La2LuAlS6 (R3)

La2LuAlS6 was modelled from Y2ScAlS6 (R3) by replacing Sc by Lu, then replacing Y by La.

Structure relaxed by r2SCAN in our DFT code. Relaxed separately: the hybrid HSE06 (VASP) and PBEsol (our DFT code).

Computing times, on virtual CPUs of a shared AMD EPYC server
Method | k-points | One run
r2SCAN (our DFT code) | 5×5×5 | 70 s on 1 CPU
PBEsol (our DFT code) | 5×5×5 | 44 s on 1 CPU
r2SCAN+SOC (our DFT code) | 5×5×5 | 72 s on 2 CPUs
DD-RSH-CAM (VASP) | 3×3×3 | not given
HSE06 (VASP) | 3×3×3 | not given
One run is the wall time to compute the 10-atom cell from scratch, at fixed geometry with those k-points, plus any analysis of its bands, orbitals and charges, which differs between methods. One run of DD-RSH-CAM (VASP) leaves out the run for its permittivity. Semilocal runs correct the energies, forces and stresses of HSE06 (VASP) for a coarse k-mesh, and a single run's time leaves them out.

The formation energy's elemental references include the S8 molecule. The HSE06 k-mesh is coarse, which can put its gap about 0.05 eV off.

The crystal is trigonal (R3). Its primitive cell in JSON:
{"lattice_angstrom": [[3.455, 1.9948, 5.6036], [-3.455, 1.9948, 5.6036], [0.0, -3.9895, 5.6036]], "species": ["Al", "S", "S", "S", "S", "S", "S", "Lu", "La", "La"], "fractional": [[0.2929, 0.2929, 0.2929], [0.5468, 0.9626, 0.1487], [0.9626, 0.1487, 0.5468], [0.1487, 0.5468, 0.9626], [0.4385, 0.0736, 0.6287], [0.0736, 0.6287, 0.4385], [0.6287, 0.4385, 0.0736], [0.7917, 0.7917, 0.7917], [0.0188, 0.0188, 0.0188], [0.5165, 0.5165, 0.5165]]}

At 0 K, r2SCAN finds no imaginary vibration at the zone centre.

Property | r2SCAN | HSE06 | PBEsol
Band gap (eV) | 2.45 | 3.09 | 1.91
Formation energy (eV/atom) | −2.105 | −1.992 | −1.851
Volume per atom (Å³) | 23.17 | 23.29 | 22.39
Mean static permittivity | 20.0 | n/a | 21.4
Bulk modulus (GPa) | n/a | n/a | 57

In r2SCAN the gap is indirect; the valence edge is mainly S p. PBEsol in the program GPAW has no result, as it didn't converge within the allowed steps. LDA in the program VASP has no result, as it relaxes the crystal to another structure.